Cubic LaSnAlTiO6 from first principles

LaSnAlTiO6 was built from LaPbAlTiO6 (F-43m) by replacing Pb by Sn.

VASP relaxed the cell in PBEsol, with PBE PAW potentials (O, Al, Ti_sv, Sn_d, La), a 520 eV cutoff, Gaussian smearing of 0.02 eV. That geometry also served for the hybrid HSE06 (VASP). A copy was also relaxed with the machine-learned potential MACE-MPA-0.

Computing times, on virtual CPUs of a shared server
Method | k-points | One run
PBEsol (VASP) | 5×5×5 | 70 s on 1 CPU
HSE06 (VASP) | 3×3×3 | 7.9 min on 2 CPUs
MACE-MPA-0 | n/a | under 1 s on 1 CPU
One run is the wall time to compute the 10-atom cell from scratch, at fixed geometry with those k-points, plus any analysis of its bands, orbitals and charges, which differs between methods.

A machine-learned potential finds that this structure, once disturbed, distorts and gains at least 15 meV per atom. The HSE06 k-mesh misses a band edge, which was reached by a step of 0.22 eV along the PBEsol bands.

data_LaSnAlTiO6
_symmetry_space_group_name_H-M 'F-43m'
_symmetry_Int_Tables_number 216
_cell_length_a 7.668
_cell_length_b 7.668
_cell_length_c 7.668
_cell_angle_alpha 90
_cell_angle_beta 90
_cell_angle_gamma 90
loop_
_atom_site_label
_atom_site_fract_x
_atom_site_fract_y
_atom_site_fract_z
O1 0.0032 0.25 0.25
Al1 0.25 0.25 0.25
Ti1 0.25 0.25 0.75
La1 0 0 0.5
Sn1 0 0 0

Property | Method and value
Band gap (eV) | PBEsol gives 1.93, HSE06 gives 3.04
Formation energy (eV/atom) | PBEsol gives −2.876, MACE-MPA-0 gives −2.892
Volume per atom (Å³) | PBEsol gives 11.27, MACE-MPA-0 gives 11.68
Highest TO phonon at Γ (cm⁻¹) | PBEsol gives 804, MACE-MPA-0 gives 769

In PBEsol the gap is indirect; the valence edge is mainly O p and Sn s; the conduction edge is mainly Ti d.

At 0 K, PBEsol finds it unstable, with imaginary vibration at the zone centre (down to 148i cm⁻¹).